Computed properties of TaWNiAl (F-43m)

This crystal was built from TaMoNiAl (I-4m2; itself made from TaAl3 by substitution) by replacing Mo by W.

r2SCAN: meta-GGA DFT (VASP), gave the structure
HSE06: hybrid DFT (VASP), at the r2SCAN geometry
PBEsol: plane-wave DFT (VASP), relaxed for itself

Computing times, on virtual CPUs of a shared Intel Xeon server
Method | k-points | One run
r2SCAN (VASP) | 11×11×11 | 2.9 min on 1 CPU
PBEsol (VASP) | 11×11×11 | 49 s on 1 CPU
rMS-RPBEl (VASP) | 11×11×11 | 3.2 min on 1 CPU
r2SCAN+rVV10 (VASP) | 11×11×11 | 2 min on 2 CPUs
HSE06 (VASP) | 10×10×10 | 15 min on 16 CPUs
RPA@r2SCAN (VASP) | n/a | 71 min on 8 CPUs
One run is the wall time to compute the 4-atom cell from scratch, at fixed geometry with those k-points, plus any analysis of its bands, orbitals and charges, which differs between methods. HSE06 (VASP) takes its exact exchange from every second k-point along each axis. The RPA's time for a cell covers about twenty starts of its program, on the primitive cell and several k-meshes, which count as one run.

The properties listed below are for a state with no moment on Ni. HSE06 tends to make a metal's bands too wide and its moments too large, so a GGA is often nearer to measurement. The density of states is a broadened average over interpolated bands, and can be 20% or more from the value at the Fermi level itself.

The crystal is cubic (F-43m). Its primitive cell in POSCAR format:
TaWNiAl
1.0
0 0 4.3835
0 4.3835 0
-3.0996 -2.1918 -2.1918
Al Ni W Ta
1 1 1 1
Direct
0.5 0.5 0
0.25 0.75 0.5
0.75 0.25 0.5
0 0 0

At 0 K, PBEsol finds no imaginary vibration at the zone centre. The RPA's numerical error is about 5 meV per atom in a crystal with a clear gap and 15 in one without, or at times three times that, so it doesn't resolve smaller differences. Its formation energies count from magnetic elements whose own energies can be 0.1 to 0.2 eV per atom off. In RPA@r2SCAN (VASP), at the r2SCAN geometry, this crystal's formation energy from the elements is 0.017 eV/atom.

Property | Method and value
Formation energy (eV/atom) | r2SCAN gives −0.020, PBEsol gives 0.002
Volume per atom (Å³) | r2SCAN gives 14.89, PBEsol gives 14.68
Bulk modulus (GPa) | r2SCAN gives 201, PBEsol gives 203
Density of states at E_F (states/eV per atom) | r2SCAN gives 0.62, HSE06 gives 0.23, PBEsol gives 0.71
Shear modulus (GPa) | r2SCAN gives 68, PBEsol gives 60
Debye temperature from elasticity (K) | r2SCAN gives 315, PBEsol gives 297

It has no band gap in r2SCAN, and the states at the Fermi level are mainly W d, Ni d and Ta d. It has none in HSE06 either. The force field EAM disagrees on the shear modulus, giving 31 GPa.